Crystal record: La2MnCoSiGe (Pm)

La2MnCoSiGe was derived from La2MnCoSi2 (P-4m2; itself made from LaFeSi by substitution) by making a 2 + 2 superlattice of Si and Ge (100) planes.

Structure relaxed by PBEsol in the program VASP. Relaxed separately: the machine-learned potential SevenNet-l3i5.

Computing times, on virtual CPUs of a shared server
Method | k-points | One run
PBEsol (VASP) | 7×4×4 | 6.8 min on 16 CPUs
SevenNet-l3i5 | n/a | 1 s on 1 CPU
One run is the wall time to compute the 12-atom cell from scratch, at fixed geometry with those k-points, plus any analysis of its bands, orbitals and charges, which differs between methods.

The formation energy's elemental references include antiferromagnetic fcc Mn. The spins were started parallel, and another order may lie lower. The k-mesh alone can make changes of about 3% in the density of states, so its trend here is hardly resolved. A review of the runs doubts the density of states, as the average over energy may be far from the value at the Fermi level itself, and can even change the other way.

data_La2MnCoSiGe
_symmetry_space_group_name_H-M 'Pm'
_symmetry_Int_Tables_number 6
_cell_length_a 7.085
_cell_length_b 4.083
_cell_length_c 8.169
_cell_angle_alpha 90
_cell_angle_beta 90
_cell_angle_gamma 90
loop_
_atom_site_label
_atom_site_fract_x
_atom_site_fract_y
_atom_site_fract_z
Ge1 0.1899 0 0.7502
Si1 0.1526 0 0.25
Si2 0.8375 0.5 0.0002
Ge2 0.8194 0.5 0.4999
Mn1 0.005 0.5 0.7505
Mn2 0.9962 0.5 0.2492
Co1 0.9998 0 0.9961
Co2 0.0016 0 0.5039
La1 0.6825 0 0.7549
La2 0.6895 0 0.2454
La3 0.3137 0.5 0.0111
La4 0.3122 0.5 0.4886

At 0 K, SevenNet-l3i5 finds no imaginary vibration in a supercell of 24 atoms.

Property | Method and value
Formation energy (eV/atom) | PBEsol gives −0.593, SevenNet-l3i5 gives −0.590
Spin moment per atom (μB) | PBEsol gives 0.16
Volume per atom (Å³) | PBEsol gives 19.69, SevenNet-l3i5 gives 20.65
Bulk modulus (GPa) | SevenNet-l3i5 gives 54

It has no band gap in PBEsol. PBEsol in the program GPAW has no result, as it didn't converge within the allowed steps.